Dy2VSe5 (Pbam)

The starting structure is that of Tb2SnS5 (Pbam), with Tb replaced by Dy, Sn replaced by V, and S replaced by Se.

Method
VASP relaxed the atoms and the lattice in PBE, with PBE PAW potentials (V_pv, Se, Dy_3), a 520 eV cutoff, Gaussian smearing of 0.05 eV and 3×2×6 k-points along the computed cell's own vectors. The spins are collinear and spin–orbit coupling is left out, so no moment has an orbital part. An atom's moment is the part within a sphere round it, so the atoms' moments needn't add up to the cell's. In a test, such moments on V to Ni lay typically 0.2 to 0.4 μB from measured ordered moments. In a test, a search of spin orders like the one below ended with antiparallel spins for three in four known antiferromagnets, and with parallel ones for seven in eight ferromagnets.

Computing times, on virtual CPUs of a shared Intel Xeon server
Method | k-points | Work | Runs | Total CPU time
PBE (VASP) | 3×2×6 | 1 cell of 16 atoms, relaxed | 4 | 73 min
A total includes any relaxation, mostly from another method's geometry, and further runs for band edges, spin states, other properties or references, whose cells and meshes can differ.

The 4f electrons of Dy are frozen in the core, as in Dy³⁺, so no computed moment includes theirs. By Hund's rules the free ion has 10 μB, from spin and orbit together, and a crystal's field can lower that. The PBE formation energy is against the pure elements, each relaxed by the same method. It includes the fitted corrections of Wang et al. (2021) that the Materials Project uses: −0.472 eV for each Se. In a test on known compounds, such values lay typically 0.05 eV per atom from measured enthalpies, and over 0.18 in one case of ten. It doesn't show whether the crystal is stable against other compounds.

Results
Property | Method and value
Net spin moment of the 16-atom cell, without the 4f electrons of Dy | PBE gives 2.33 μB
Formation energy | PBE gives −1.612 eV/atom
Volume | PBE gives 22.52 Å³ per atom

In PBE the state given has parallel spins, and no gap or one of under 0.1 eV. Its spins started with sizes of 3 μB on V. The crystal was first relaxed from a start with parallel spins, and one other pattern of signs was then tried at that geometry. The first state is the one given. The other had antiparallel spins that cancel, and lay 2 meV per atom of V above it. So small a difference leaves the true order open. The relaxation kept the symmetry of the atoms and their starting spins. Any distortions of under 0.02 Å were then averaged out.

Structure
The crystal is orthorhombic (Pbam). Its 16-atom cell in POSCAR format:
Dy2VSe5
1.0
8.1147 0 0
0 11.5811 0
0 0 3.8336
V Se Dy
2 10 4
Direct
0.5 0.5 0
0 0 0
0.6666 0.5814 0.5
0.1725 0.1896 0
0.1666 0.9186 0.5
0 0.5 0
0.8334 0.0814 0.5
0.6725 0.3104 0
0.3275 0.6896 0
0.8275 0.8104 0
0.3334 0.4186 0.5
0.5 0 0
0.9723 0.3177 0.5
0.4723 0.1823 0.5
0.5277 0.8177 0.5
0.0277 0.6823 0.5

Spin moments in μB, without the 4f electrons of Dy, in the same order of atoms:
PBE: 1.47 1.47 −0.11 −0.04 −0.11 −0.07 −0.11 −0.04 −0.04 −0.04 −0.11 −0.07 0.00 0.00 0.00 0.00